Computed properties of TiRu2RhAl2 (Cmmm)

The starting structure is that of RuAl (Pm-3m), with 1/3 of the Ru replaced by Rh and 1/3 of the Al replaced by Ti in one ordered arrangement.

Structure relaxed by r2SCAN in a DFT program. Relaxed separately: the hybrid HSE06.

Computing times, on virtual CPUs of a shared Intel Xeon server
Method | k-points | One run
r2SCAN | 9×9×12 | 94 s on 1 CPU
r2SCAN+SOC | 9×9×12 | 2.3 min on 2 CPUs
HSE06 | 9×9×11 | 54 s on 8 CPUs
One run is the wall time to compute the 6-atom cell from scratch, at fixed geometry with those k-points, plus any analysis of its bands, orbitals and charges, which differs between methods.

The plasma energy is the unscreened one, from the bands' slopes on the Fermi surface, which was sampled on a fine grid of its own, and not on the k-mesh. It is not the plasmon's energy, which is shifted by transitions between bands. Among metals that have been measured, Drude fits to optical data mostly come within 10% of such values for simple and noble metals. They are up to about 40% lower for transition metals and their compounds, and lower still for strongly correlated ones. The mean over directions is a root mean square. The resistivity is only the part that phonons cause in a perfect, ordered crystal, by the Boltzmann equation with harmonic phonons and no thermal expansion. In tests, half of 74 compounds measured 1.1 to 2 times r2SCAN's value, or 1.2 to 2.1 times PBEsol's, in part from their defects. A quarter measured more, carbides often several times as much, and a few about a third less than was computed. The mean over directions is the inverse of the mean conductivity, and is near a polycrystal's value. HSE06 tends to make a metal's bands too wide and its moments too large, so a GGA is often nearer to measurement.

Property | r2SCAN | HSE06
Formation energy (eV/atom) | −0.934 | −1.096
Volume per atom (Å³) | 13.64 | 13.49
Resistivity from phonons at 300 K (mean over directions), in μΩ cm | 7.1 | n/a
Drude plasma energy (mean over directions), in eV | 4.68 | n/a

It has no band gap in r2SCAN. It has none in HSE06 either.

At 0 K, r2SCAN finds no imaginary vibration in a supercell of 216 atoms.

data_TiRu2RhAl2
_symmetry_space_group_name_H-M 'Cmmm'
_symmetry_Int_Tables_number 65
_cell_length_a 4.276
_cell_length_b 12.61
_cell_length_c 3.036
_cell_angle_alpha 90
_cell_angle_beta 90
_cell_angle_gamma 90
loop_
_atom_site_label
_atom_site_fract_x
_atom_site_fract_y
_atom_site_fract_z
Al1 0 0.3322 0
Ti1 0 0 0
Ru1 0 0.1659 0.5
Rh1 0 0.5 0.5